Orthorhombic Mg4Pr5Mn2 from first principles

The starting structure is that of Ho5Pd2In4 (Pbam), with Ho replaced by Pr, Pd replaced by Mn, and In replaced by Mg.

VASP relaxed the atoms and the lattice in PBE, with PBE PAW potentials (Mg, Mn_pv, Pr_3), a 520 eV cutoff, Gaussian smearing of 0.1 eV and 3×2×7 k-points along the computed cell's own vectors. The spins are collinear and spin–orbit coupling is left out, so no moment has an orbital part. An atom's moment is the part within a sphere round it, so the atoms' moments needn't add up to the cell's. In a test, such moments on V to Ni lay typically 0.2 to 0.4 μB from measured ordered moments. In a test, a search of spin orders like the one below ended with antiparallel spins for three in four known antiferromagnets, and with parallel ones for seven in eight ferromagnets.

Computing times, on virtual CPUs of a shared Intel Xeon server
Method | k-points | Work | Runs | Total CPU time
PBE (VASP) | 3×2×7 | 1 cell of 22 atoms, relaxed | 8 | 16 h
A total includes any relaxation, mostly from another method's geometry, and further runs for band edges, spin states, other properties or references, whose cells and meshes can differ.

The 4f electrons of Pr are frozen in the core, as in Pr³⁺, so no computed moment includes theirs. By Hund's rules the free ion has 3.2 μB, from spin and orbit together, and a crystal's field can lower that. The PBE formation energy is against the pure elements, each relaxed by the same method, and has no fitted corrections. In a test on known compounds, such values lay typically 0.05 eV per atom from measured enthalpies, and over 0.18 in one case of ten.

Property | Method and value
Net spin moment of the 22-atom cell, without the 4f electrons of Pr | PBE gives 0.00 μB
Formation energy | PBE gives 0.053 eV/atom
Volume | PBE gives 27.60 Å³ per atom

In PBE the state given has antiparallel spins that cancel, and no gap or one of under 0.1 eV. Its spins started with sizes of 4 μB on Mn. The crystal was first relaxed from a start with parallel spins, and two other patterns of signs were then tried at that geometry. The lower lay 3 meV per atom of Mn below the first state, so it was relaxed in its turn and is the one given. The first had parallel spins, with a net moment of 11.33 μB for this cell. So small a difference leaves the true order open. The relaxation kept the symmetry of the atoms and their starting spins. Any distortions of under 0.02 Å were then averaged out.

As the formation energy is positive, the crystal is unstable against its elements in this method.

The crystal is orthorhombic (Pbam). Its 22-atom cell in JSON:
{"lattice_angstrom": [[8.5548, 0.0, 0.0], [0.0, 19.6289, 0.0], [0.0, 0.0, 3.6156]], "species": ["Mg", "Mg", "Mg", "Mg", "Mg", "Mg", "Mg", "Mg", "Mn", "Mn", "Mn", "Mn", "Pr", "Pr", "Pr", "Pr", "Pr", "Pr", "Pr", "Pr", "Pr", "Pr"], "fractional": [[0.7102, 0.9258, 0.5], [0.2898, 0.0742, 0.5], [0.7898, 0.4258, 0.5], [0.2102, 0.5742, 0.5], [0.5735, 0.6527, 0.5], [0.4265, 0.3473, 0.5], [0.9265, 0.1527, 0.5], [0.0735, 0.8473, 0.5], [0.5256, 0.1952, 0.5], [0.4744, 0.8048, 0.5], [0.9744, 0.6952, 0.5], [0.0256, 0.3048, 0.5], [0.5, 0.5, 0.0], [0.0, 0.0, 0.0], [0.7405, 0.28, 0.0], [0.2595, 0.72, 0.0], [0.7595, 0.78, 0.0], [0.2405, 0.22, 0.0], [0.6212, 0.0797, 0.0], [0.3788, 0.9203, 0.0], [0.8788, 0.5797, 0.0], [0.1212, 0.4203, 0.0]]}

Spin moments in μB, without the 4f electrons of Pr, in the same order of atoms:
PBE: 0.01 −0.01 −0.01 0.01 0.00 0.00 0.00 0.00 3.39 −3.39 −3.39 3.39 0.00 0.00 −0.18 0.18 0.18 −0.18 −0.16 0.16 0.16 −0.16